Relaxed structures from a DFT study of interstitial Al in Ge (Fd-3m)

They can include metastable forms, forms that only their symmetry keeps from distorting, and reference structures, such as a clean host or a free molecule. Many lattices were held, and may come from another functional.

A supercell with the defect (1 Al and 64 Ge atoms, charge +1), relaxed in r2SCAN:
65
Lattice="0 0 11.3609 0 -11.3609 0 11.3609 0 0" pbc="T T T"
Ge 6.375 -10.666 0.728
Ge 3.564 -7.797 0.728
Ge 0.724 -4.956 0.728
Ge 6.37 -4.953 0.707
Ge 3.568 -2.149 0.71
Ge 9.214 -2.146 0.727
Ge 0.78 -10.724 0.784
Ge 9.157 -7.74 0.785
Ge 4.969 -9.232 2.139
Ge 2.136 -6.385 2.139
Ge 4.97 -3.551 2.138
Ge 10.65 -3.551 2.139
Ge 7.804 -0.716 2.139
Ge 10.65 -9.231 2.181
Ge 7.74 -6.322 2.201
Ge 2.198 -0.779 2.202
Ge 9.215 -10.666 3.568
Ge 3.569 -10.648 3.572
Ge 0.725 -7.797 3.568
Ge 6.37 -7.815 3.572
Ge 3.552 -4.968 3.556
Ge 9.234 -4.952 3.571
Ge 0.704 -2.149 3.572
Ge 6.388 -2.134 3.556
Ge 2.137 -9.232 4.973
Ge 7.803 -9.232 4.973
Ge 4.97 -6.386 4.974
Ge 10.65 -6.385 4.972
Ge 2.134 -3.551 4.973
Ge 7.805 -3.551 4.974
Ge 4.97 -0.717 4.973
Ge 10.65 -0.716 4.974
Ge 0.725 -10.666 6.378
Ge 6.37 -10.648 6.375
Ge 3.568 -7.815 6.375
Ge 9.215 -7.797 6.378
Ge 0.704 -4.953 6.374
Ge 6.387 -4.968 6.391
Ge 3.552 -2.134 6.391
Ge 9.233 -2.149 6.376
Ge 2.197 -6.322 7.744
Ge 7.74 -0.778 7.746
Ge 4.97 -9.231 7.807
Ge 10.65 -9.232 7.765
Ge 7.805 -6.385 7.808
Ge 4.969 -3.551 7.809
Ge 10.65 -3.55 7.807
Ge 2.136 -0.716 7.808
Ge 3.565 -10.666 9.22
Ge 9.158 -10.723 9.161
Ge 6.375 -7.797 9.218
Ge 0.78 -7.74 9.162
Ge 3.568 -4.953 9.237
Ge 9.215 -4.956 9.219
Ge 0.725 -2.146 9.218
Ge 6.37 -2.149 9.238
Ge 2.176 -9.232 10.654
Ge 7.762 -9.232 10.653
Al 10.649 -9.231 10.655
Ge 4.969 -6.386 10.653
Ge 10.65 -6.343 10.654
Ge 2.136 -3.551 10.654
Ge 7.803 -3.551 10.653
Ge 10.649 -0.759 10.652
Ge 4.969 -0.717 10.655

A supercell with the defect (1 Al and 216 Ge atoms, charge +1), relaxed in r2SCAN:
217
Lattice="0 0 17.0413 0 -17.0413 0 17.0413 0 0" pbc="T T T"
Ge 6.397 -16.334 0.711
Ge 12.048 -16.348 0.726
Ge 3.575 -13.475 0.726
Ge 9.226 -13.49 0.711
Ge 0.727 -10.628 0.726
Ge 6.395 -10.645 0.712
Ge 12.043 -10.623 0.707
Ge 3.557 -7.807 0.712
Ge 9.224 -7.804 0.71
Ge 14.91 -7.806 0.711
Ge 0.713 -4.976 0.711
Ge 6.399 -4.979 0.71
Ge 12.065 -4.975 0.712
Ge 3.58 -2.16 0.707
Ge 14.895 -2.154 0.726
Ge 9.228 -2.137 0.712
Ge 0.785 -16.406 0.784
Ge 14.837 -13.417 0.784
Ge 4.981 -14.915 2.139
Ge 10.638 -14.906 2.139
Ge 2.136 -12.063 2.138
Ge 7.808 -12.067 2.134
Ge 4.972 -9.227 2.132
Ge 10.634 -9.214 2.137
Ge 16.326 -9.218 2.139
Ge 2.132 -6.391 2.134
Ge 7.81 -6.39 2.134
Ge 13.487 -6.388 2.134
Ge 4.986 -3.566 2.137
Ge 10.648 -3.552 2.132
Ge 16.335 -3.561 2.139
Ge 7.812 -0.712 2.134
Ge 13.483 -0.716 2.138
Ge 16.331 -14.91 2.184
Ge 13.412 -11.992 2.209
Ge 2.208 -0.788 2.209
Ge 3.58 -16.33 3.578
Ge 9.228 -16.334 3.556
Ge 14.895 -16.348 3.573
Ge 0.727 -13.475 3.573
Ge 6.395 -13.489 3.556
Ge 12.043 -13.494 3.578
Ge 3.557 -10.645 3.556
Ge 9.227 -10.648 3.553
Ge 14.914 -10.623 3.578
Ge 0.713 -7.807 3.556
Ge 6.392 -7.81 3.551
Ge 12.069 -7.807 3.553
Ge 3.554 -4.975 3.553
Ge 9.23 -4.972 3.551
Ge 14.91 -4.975 3.556
Ge 0.709 -2.16 3.578
Ge 6.396 -2.134 3.553
Ge 12.066 -2.137 3.556
Ge 2.137 -14.915 4.983
Ge 7.81 -14.91 4.976
Ge 13.482 -14.906 4.983
Ge 4.972 -12.069 4.974
Ge 10.634 -12.064 4.987
Ge 16.326 -12.062 4.983
Ge 2.131 -9.227 4.974
Ge 7.808 -9.228 4.973
Ge 13.484 -9.214 4.987
Ge 4.972 -6.392 4.973
Ge 10.648 -6.388 4.973
Ge 16.331 -6.39 4.976
Ge 2.136 -3.566 4.987
Ge 7.812 -3.552 4.973
Ge 13.489 -3.552 4.974
Ge 4.986 -0.716 4.987
Ge 10.648 -0.711 4.974
Ge 16.335 -0.717 4.983
Ge 0.713 -16.334 6.395
Ge 6.399 -16.333 6.397
Ge 12.065 -16.334 6.394
Ge 3.557 -13.489 6.394
Ge 9.224 -13.491 6.397
Ge 14.91 -13.49 6.395
Ge 0.713 -10.645 6.394
Ge 6.392 -10.65 6.391
Ge 12.069 -10.648 6.394
Ge 3.553 -7.81 6.391
Ge 9.231 -7.811 6.391
Ge 14.911 -7.804 6.397
Ge 0.711 -4.979 6.397
Ge 6.392 -4.972 6.391
Ge 12.07 -4.972 6.391
Ge 3.554 -2.134 6.394
Ge 9.23 -2.133 6.391
Ge 14.91 -2.137 6.394
Ge 4.974 -14.91 7.811
Ge 10.645 -14.91 7.811
Ge 16.331 -14.91 7.811
Ge 2.132 -12.067 7.81
Ge 7.81 -12.068 7.811
Ge 13.487 -12.067 7.813
Ge 4.972 -9.228 7.81
Ge 10.648 -9.228 7.813
Ge 16.331 -9.225 7.811
Ge 2.132 -6.39 7.811
Ge 7.81 -6.39 7.811
Ge 13.488 -6.39 7.811
Ge 4.972 -3.552 7.813
Ge 10.648 -3.552 7.81
Ge 16.331 -3.554 7.811
Ge 2.132 -0.712 7.813
Ge 7.81 -0.712 7.811
Ge 13.487 -0.712 7.81
Ge 3.557 -16.334 9.226
Ge 9.224 -16.333 9.223
Ge 14.91 -16.334 9.225
Ge 0.713 -13.49 9.225
Ge 6.399 -13.491 9.223
Ge 12.065 -13.489 9.226
Ge 3.554 -10.648 9.226
Ge 9.23 -10.65 9.229
Ge 14.91 -10.645 9.226
Ge 0.711 -7.804 9.223
Ge 6.392 -7.811 9.229
Ge 12.07 -7.81 9.229
Ge 3.553 -4.972 9.229
Ge 9.231 -4.972 9.229
Ge 14.911 -4.979 9.223
Ge 0.713 -2.137 9.226
Ge 6.392 -2.133 9.229
Ge 12.069 -2.134 9.226
Ge 2.137 -14.906 10.64
Ge 7.81 -14.91 10.647
Ge 13.482 -14.915 10.64
Ge 4.986 -12.064 10.635
Ge 10.648 -12.069 10.649
Ge 16.335 -12.062 10.64
Ge 2.136 -9.214 10.635
Ge 7.812 -9.228 10.649
Ge 13.489 -9.227 10.649
Ge 4.972 -6.388 10.649
Ge 10.648 -6.392 10.649
Ge 16.331 -6.39 10.647
Ge 2.131 -3.552 10.649
Ge 7.808 -3.552 10.649
Ge 13.484 -3.566 10.635
Ge 4.972 -0.711 10.649
Ge 10.634 -0.716 10.635
Ge 16.326 -0.717 10.64
Ge 0.727 -16.348 12.047
Ge 12.043 -16.33 12.041
Ge 3.58 -13.494 12.041
Ge 14.895 -13.475 12.047
Ge 0.709 -10.623 12.041
Ge 14.914 -2.16 12.041
Ge 6.395 -16.334 12.064
Ge 9.228 -13.489 12.064
Ge 6.396 -10.648 12.067
Ge 12.066 -10.645 12.064
Ge 3.554 -7.807 12.067
Ge 9.23 -7.81 12.068
Ge 14.91 -7.807 12.064
Ge 0.713 -4.975 12.064
Ge 6.392 -4.972 12.068
Ge 12.069 -4.975 12.067
Ge 3.557 -2.137 12.064
Ge 9.227 -2.134 12.067
Ge 16.331 -14.91 13.438
Ge 2.208 -11.992 13.413
Ge 13.412 -0.788 13.413
Ge 4.981 -14.906 13.484
Ge 10.638 -14.915 13.484
Ge 7.812 -12.067 13.489
Ge 13.483 -12.063 13.485
Ge 4.986 -9.214 13.485
Ge 10.648 -9.227 13.49
Ge 16.335 -9.218 13.484
Ge 2.132 -6.388 13.489
Ge 7.81 -6.39 13.489
Ge 13.487 -6.391 13.489
Ge 4.972 -3.552 13.49
Ge 10.634 -3.566 13.485
Ge 16.326 -3.561 13.484
Ge 2.136 -0.716 13.485
Ge 7.808 -0.712 13.489
Ge 14.837 -16.406 14.836
Ge 0.785 -13.417 14.836
Ge 3.575 -16.348 14.894
Ge 9.226 -16.334 14.909
Ge 6.397 -13.49 14.909
Ge 12.048 -13.475 14.894
Ge 3.58 -10.623 14.913
Ge 9.228 -10.645 14.908
Ge 14.895 -10.628 14.894
Ge 0.713 -7.806 14.909
Ge 6.399 -7.804 14.91
Ge 12.065 -7.807 14.908
Ge 3.557 -4.975 14.908
Ge 9.224 -4.979 14.91
Ge 14.91 -4.976 14.909
Ge 0.727 -2.154 14.894
Ge 12.043 -2.16 14.913
Ge 6.395 -2.137 14.908
Ge 2.183 -14.91 16.332
Ge 7.81 -14.91 16.332
Ge 13.437 -14.91 16.332
Al 16.331 -14.911 16.331
Ge 4.981 -12.062 16.328
Ge 10.638 -12.062 16.336
Ge 16.331 -12.017 16.332
Ge 2.137 -9.218 16.328
Ge 7.81 -9.225 16.332
Ge 13.482 -9.218 16.336
Ge 4.974 -6.39 16.332
Ge 10.645 -6.39 16.332
Ge 16.331 -6.39 16.332
Ge 2.137 -3.561 16.336
Ge 7.81 -3.554 16.332
Ge 13.482 -3.561 16.328
Ge 16.331 -0.763 16.332
Ge 4.981 -0.717 16.336
Ge 10.638 -0.717 16.328

A supercell with the defect (1 Al and 64 Ge atoms, charge +1), relaxed in HSE06 with r2SCAN's correction to the forces for the k-mesh:
65
Lattice="0 0 11.3504 0 -11.3504 0 11.3504 0 0" pbc="T T T"
Ge 6.371 -10.656 0.723
Ge 3.564 -7.791 0.722
Ge 0.724 -4.953 0.723
Ge 6.365 -4.948 0.704
Ge 3.565 -2.147 0.706
Ge 9.209 -2.145 0.722
Ge 0.784 -10.717 0.785
Ge 9.144 -7.726 0.787
Ge 4.965 -9.222 2.135
Ge 2.134 -6.379 2.133
Ge 4.965 -3.546 2.134
Ge 10.64 -3.547 2.135
Ge 7.798 -0.715 2.133
Ge 10.639 -9.221 2.174
Ge 7.729 -6.311 2.202
Ge 2.197 -0.779 2.202
Ge 3.55 -4.965 3.549
Ge 6.384 -2.132 3.549
Ge 9.208 -10.656 3.56
Ge 3.567 -10.637 3.567
Ge 0.724 -7.79 3.56
Ge 6.366 -7.809 3.566
Ge 9.227 -4.948 3.565
Ge 0.704 -2.148 3.567
Ge 2.133 -9.222 4.967
Ge 7.796 -9.222 4.967
Ge 4.965 -6.379 4.967
Ge 10.641 -6.378 4.966
Ge 2.134 -3.547 4.967
Ge 7.798 -3.547 4.967
Ge 4.965 -0.715 4.967
Ge 10.64 -0.714 4.967
Ge 0.723 -10.655 6.37
Ge 6.365 -10.637 6.365
Ge 3.565 -7.808 6.366
Ge 9.209 -7.791 6.367
Ge 6.384 -4.965 6.382
Ge 0.705 -4.946 6.365
Ge 3.55 -2.131 6.382
Ge 9.226 -2.147 6.367
Ge 2.197 -6.312 7.734
Ge 7.73 -0.779 7.735
Ge 4.964 -9.222 7.799
Ge 10.639 -9.221 7.758
Ge 7.798 -6.38 7.798
Ge 4.965 -3.547 7.798
Ge 10.64 -3.546 7.799
Ge 2.132 -0.714 7.799
Ge 9.147 -10.716 9.147
Ge 0.784 -7.729 9.147
Ge 3.56 -10.655 9.208
Ge 6.371 -7.79 9.207
Ge 9.208 -4.953 9.208
Ge 3.566 -4.947 9.227
Ge 0.724 -2.142 9.208
Ge 6.365 -2.148 9.228
Ge 2.173 -9.221 10.643
Ge 7.757 -9.221 10.642
Al 10.64 -9.222 10.642
Ge 4.965 -6.378 10.641
Ge 10.639 -6.339 10.643
Ge 2.133 -3.546 10.642
Ge 7.796 -3.547 10.642
Ge 10.638 -0.754 10.642
Ge 4.964 -0.714 10.643

A supercell with the defect (1 Al and 64 Ge atoms, charge +1), relaxed in PBEsol with r2SCAN's correction to the forces for the k-mesh:
65
Lattice="0 0 11.4023 0 -11.4023 0 11.4023 0 0" pbc="T T T"
Ge 6.403 -10.703 0.725
Ge 3.57 -7.823 0.729
Ge 0.726 -4.978 0.725
Ge 6.394 -4.97 0.704
Ge 3.586 -2.163 0.702
Ge 9.248 -2.145 0.729
Ge 0.795 -10.772 0.791
Ge 9.186 -7.761 0.791
Ge 4.986 -9.263 2.142
Ge 2.14 -6.403 2.149
Ge 4.987 -3.562 2.147
Ge 10.688 -3.561 2.141
Ge 7.828 -0.715 2.149
Ge 10.689 -9.265 2.176
Ge 7.759 -6.335 2.218
Ge 2.214 -0.79 2.213
Ge 3.584 -10.684 3.581
Ge 9.252 -10.703 3.574
Ge 0.726 -7.827 3.573
Ge 6.394 -7.848 3.583
Ge 3.567 -4.986 3.567
Ge 9.273 -4.969 3.583
Ge 0.706 -2.159 3.581
Ge 6.411 -2.142 3.567
Ge 2.138 -9.263 4.989
Ge 7.835 -9.264 4.991
Ge 4.987 -6.406 4.991
Ge 10.689 -6.411 4.991
Ge 2.141 -3.561 4.992
Ge 7.832 -3.562 4.991
Ge 4.986 -0.716 4.991
Ge 10.688 -0.714 4.989
Ge 0.727 -10.705 6.4
Ge 6.395 -10.684 6.393
Ge 3.586 -7.851 6.39
Ge 9.248 -7.823 6.407
Ge 0.707 -4.971 6.393
Ge 6.41 -4.985 6.411
Ge 9.275 -2.162 6.391
Ge 3.566 -2.14 6.412
Ge 4.987 -9.263 7.839
Ge 10.689 -9.264 7.801
Ge 7.828 -6.403 7.837
Ge 2.215 -6.34 7.763
Ge 4.986 -3.561 7.837
Ge 10.688 -3.563 7.839
Ge 7.763 -0.79 7.763
Ge 2.142 -0.717 7.835
Ge 9.186 -10.772 9.181
Ge 3.576 -10.705 9.249
Ge 0.795 -7.761 9.182
Ge 0.728 -2.152 9.249
Ge 6.403 -7.827 9.251
Ge 3.584 -4.971 9.271
Ge 9.252 -4.978 9.251
Ge 6.395 -2.159 9.272
Ge 2.175 -9.265 10.69
Ge 7.801 -9.264 10.689
Al 10.688 -9.264 10.691
Ge 4.986 -6.411 10.691
Ge 10.689 -6.376 10.69
Ge 2.138 -3.563 10.691
Ge 7.835 -3.562 10.692
Ge 4.987 -0.714 10.692
Ge 10.689 -0.75 10.689
